Relaxed structures: Ti5Mo3

In Ti5Mo3, every Mo atom was replaced by V or Re. Each began in the structure of Ti5Mo3, and the atoms and the lattice relaxed within its symmetry.

Ti5Mo3 (P4/mmm), relaxed in r2SCAN+SOC (our DFT code):
{"group": "P4/mmm", "cell": {"a": 3.225, "c": 12.525}, "sites": [["Mo", "1b", 0, 0, 0.5], ["Mo", "2h", 0.5, 0.5, 0.1284], ["Ti", "1a", 0, 0, 0], ["Ti", "2g", 0, 0, 0.2357], ["Ti", "2h", 0.5, 0.5, 0.3849]]}

Ti5Mo3 (P4/mmm), relaxed in r2SCAN-L (VASP):
{"group": "P4/mmm", "cell": {"a": 3.231, "c": 12.541}, "sites": [["Mo", "1b", 0, 0, 0.5], ["Mo", "2h", 0.5, 0.5, 0.1284], ["Ti", "1a", 0, 0, 0], ["Ti", "2g", 0, 0, 0.2372], ["Ti", "2h", 0.5, 0.5, 0.3842]]}

Ti5V3 (P4/mmm), unstable to distortion according to a learned potential, relaxed in PBEsol (our DFT code):
{"group": "P4/mmm", "cell": {"a": 3.103, "c": 12.579}, "sites": [["Ti", "1a", 0, 0, 0], ["Ti", "2g", 0, 0, 0.2389], ["Ti", "2h", 0.5, 0.5, 0.384], ["V", "1b", 0, 0, 0.5], ["V", "2h", 0.5, 0.5, 0.1216]]}

Ti5V3 (P4/mmm), unstable to distortion according to a learned potential, relaxed in LDA (VASP):
{"group": "P4/mmm", "cell": {"a": 3.069, "c": 12.389}, "sites": [["Ti", "1a", 0, 0, 0], ["Ti", "2g", 0, 0, 0.2394], ["Ti", "2h", 0.5, 0.5, 0.3837], ["V", "1b", 0, 0, 0.5], ["V", "2h", 0.5, 0.5, 0.1225]]}

Ti5V3 (P4/mmm), unstable to distortion according to a learned potential, relaxed in r2SCAN+SOC (our DFT code):
{"group": "P4/mmm", "cell": {"a": 3.149, "c": 12.656}, "sites": [["Ti", "1a", 0, 0, 0], ["Ti", "2g", 0, 0, 0.2376], ["Ti", "2h", 0.5, 0.5, 0.3848], ["V", "1b", 0, 0, 0.5], ["V", "2h", 0.5, 0.5, 0.1205]]}

Ti5V3 (P4/mmm), unstable to distortion according to a learned potential, relaxed in r2SCAN-L (VASP):
{"group": "P4/mmm", "cell": {"a": 3.148, "c": 12.714}, "sites": [["Ti", "1a", 0, 0, 0], ["Ti", "2g", 0, 0, 0.2382], ["Ti", "2h", 0.5, 0.5, 0.3841], ["V", "1b", 0, 0, 0.5], ["V", "2h", 0.5, 0.5, 0.121]]}

Ti5Re3 (P4/mmm), relaxed in PBEsol (our DFT code):
{"group": "P4/mmm", "cell": {"a": 3.128, "c": 12.493}, "sites": [["Re", "1b", 0, 0, 0.5], ["Re", "2h", 0.5, 0.5, 0.1259], ["Ti", "1a", 0, 0, 0], ["Ti", "2g", 0, 0, 0.2366], ["Ti", "2h", 0.5, 0.5, 0.3841]]}

Ti5Re3 (P4/mmm), relaxed in LDA (VASP):
{"group": "P4/mmm", "cell": {"a": 3.105, "c": 12.371}, "sites": [["Re", "1b", 0, 0, 0.5], ["Re", "2h", 0.5, 0.5, 0.1263], ["Ti", "1a", 0, 0, 0], ["Ti", "2g", 0, 0, 0.2378], ["Ti", "2h", 0.5, 0.5, 0.3834]]}

Ti5Re3 (P4/mmm), relaxed in r2SCAN+SOC (our DFT code):
{"group": "P4/mmm", "cell": {"a": 3.154, "c": 12.617}, "sites": [["Re", "1b", 0, 0, 0.5], ["Re", "2h", 0.5, 0.5, 0.1257], ["Ti", "1a", 0, 0, 0], ["Ti", "2g", 0, 0, 0.2354], ["Ti", "2h", 0.5, 0.5, 0.385]]}

Ti5Re3 (P4/mmm), relaxed in r2SCAN-L (VASP):
{"group": "P4/mmm", "cell": {"a": 3.16, "c": 12.63}, "sites": [["Re", "1b", 0, 0, 0.5], ["Re", "2h", 0.5, 0.5, 0.1259], ["Ti", "1a", 0, 0, 0], ["Ti", "2g", 0, 0, 0.2357], ["Ti", "2h", 0.5, 0.5, 0.3847]]}
